Relaxed structures: Sc2W2C3

Films of Sc2W2C3 with (001) faces were cut to different thicknesses. Each has the bulk's composition, and bare surfaces. Indices refer to the conventional cell of the ordered crystal (C2/m). The in-plane lattice was held at the bulk's, and all atoms relaxed.

The (001) surface of Sc2W2C3 (C2/m), 5.2 Å film, relaxed in r2SCAN:
7
Lattice="5.7111 0.0049 0 -0.8902 3.0571 0 0 0 16.491" pbc="T T F"
W 2.627 0.765 6.637
C 3.339 2.63 6.718
Sc -0.359 1.554 7.384
C 1.553 0.452 8.246
Sc 2.575 2.408 9.107
C 4.589 1.336 9.774
W 0.48 0.14 9.854

The (001) surface of Sc2W2C3 (C2/m), 5.2 Å film, relaxed in PBEsol:
7
Lattice="5.6434 0 0 -0.8822 3.0297 0 0 0 16.491" pbc="T T F"
W 2.573 0.749 6.619
C 3.31 2.607 6.748
Sc -0.36 1.539 7.41
C 1.534 0.447 8.246
Sc 2.546 2.385 9.081
C 4.52 1.316 9.743
W 0.496 0.144 9.872

The (001) surface of Sc2W2C3 (C2/m), 15.5 Å film, relaxed in r2SCAN:
21
Lattice="5.7111 0.0049 0 -0.8902 3.0571 0 0 0 26.8176" pbc="T T F"
W 2.501 0.728 6.591
C 3.24 2.602 6.776
Sc 5.265 1.533 7.419
C 1.52 0.442 8.212
Sc 2.53 2.395 9.112
C 4.518 1.316 9.539
W 0.48 0.14 9.987
W 4.109 1.196 11.665
C 0.088 0.026 12.076
Sc 1.183 2.002 12.6
C 3.107 0.905 13.409
Sc 4.14 2.864 14.218
C 0.414 1.779 14.741
W 2.104 0.613 15.153
W 0.022 1.665 16.83
C 1.695 0.493 17.278
Sc 2.793 2.471 17.706
C 4.693 1.367 18.605
Sc 0.948 0.276 19.399
C 2.083 2.265 20.041
W 3.712 1.081 20.226

The (001) surface of Sc2W2C3 (C2/m), 15.5 Å film, relaxed in PBEsol:
21
Lattice="5.6434 0 0 -0.8822 3.0297 0 0 0 26.8176" pbc="T T F"
W 2.541 0.74 6.603
C 3.288 2.601 6.81
Sc -0.364 1.537 7.467
C 1.57 0.457 8.236
Sc 2.562 2.389 9.113
C 4.519 1.316 9.556
W 0.552 0.161 10.013
W 4.056 1.181 11.656
C 0.101 0.029 12.087
Sc 1.175 1.985 12.616
C 3.069 0.894 13.409
Sc 4.081 2.832 14.201
C 0.393 1.758 14.73
W 2.082 0.606 15.162
W -0.057 1.627 16.804
C 1.619 0.471 17.261
Sc 2.694 2.428 17.704
C 4.568 1.33 18.582
Sc 0.858 0.25 19.351
C 1.968 2.216 20.008
W 3.596 1.047 20.215
